Relaxed structures: CdZn3O4

Biaxial strain was applied to CdZn3O4 in the (001) plane. Positive strain is tensile. The atoms and the rest of the lattice relaxed, so that the only stress is the imposed one.

CdZn3O4 (Amm2), relaxed in PBE (VASP):
{"group": "Amm2", "cell": {"a": 3.346, "b": 6.748, "c": 9.554}, "sites": [["Cd", "2a", 0, 0, 0.2528], ["O", "2b", 0.5, 0, 0.1069], ["O", "2b", 0.5, 0, 0.624], ["O", "4d", 0, 0.2326, 0.883], ["Zn", "2a", 0, 0, 0.7501], ["Zn", "4e", 0.5, 0.2495, 0.5001]]}

CdZn3O4 (Amm2), -1% biaxial strain in the (001) plane, relaxed in PBE (VASP):
{"group": "Amm2", "cell": {"a": 3.313, "b": 6.681, "c": 9.698}, "sites": [["Cd", "2a", 0, 0, 0.2521], ["O", "2b", 0.5, 0, 0.1066], ["O", "2b", 0.5, 0, 0.6247], ["O", "4d", 0, 0.233, 0.8829], ["Zn", "2a", 0, 0, 0.7505], ["Zn", "4e", 0.5, 0.2489, 0.5001]]}

CdZn3O4 (Amm2), -0.5% biaxial strain in the (001) plane, relaxed in PBE (VASP):
{"group": "Amm2", "cell": {"a": 3.33, "b": 6.714, "c": 9.627}, "sites": [["Cd", "2a", 0, 0, 0.2524], ["O", "2b", 0.5, 0, 0.1067], ["O", "2b", 0.5, 0, 0.6244], ["O", "4d", 0, 0.2328, 0.883], ["Zn", "2a", 0, 0, 0.7504], ["Zn", "4e", 0.5, 0.2492, 0.5001]]}

CdZn3O4 (Amm2), +0.5% biaxial strain in the (001) plane, relaxed in PBE (VASP):
{"group": "Amm2", "cell": {"a": 3.363, "b": 6.782, "c": 9.481}, "sites": [["Cd", "2a", 0, 0, 0.2531], ["O", "2b", 0.5, 0, 0.107], ["O", "2b", 0.5, 0, 0.6237], ["O", "4d", 0, 0.2324, 0.8831], ["Zn", "2a", 0, 0, 0.7499], ["Zn", "4e", 0.5, 0.2499, 0.5001]]}

CdZn3O4 (Amm2), +1% biaxial strain in the (001) plane, relaxed in PBE (VASP):
{"group": "Amm2", "cell": {"a": 3.38, "b": 6.816, "c": 9.405}, "sites": [["Cd", "2a", 0, 0, 0.2536], ["O", "2b", 0.5, 0, 0.1073], ["O", "2b", 0.5, 0, 0.6232], ["O", "4d", 0, 0.232, 0.8831], ["Zn", "2a", 0, 0, 0.7496], ["Zn", "4e", 0.5, 0.2497, 0.0001]]}

CdZn3O4 (Amm2), +1% biaxial strain in the (001) plane, other dimensions held, relaxed in PBE (VASP):
{"group": "Amm2", "cell": {"a": 3.38, "b": 6.816, "c": 9.554}, "sites": [["Cd", "2a", 0, 0, 0.2529], ["O", "2b", 0.5, 0, 0.1072], ["O", "2b", 0.5, 0, 0.6237], ["O", "4d", 0, 0.2327, 0.883], ["Zn", "2a", 0, 0, 0.7501], ["Zn", "4e", 0.5, 0.2497, 0]]}
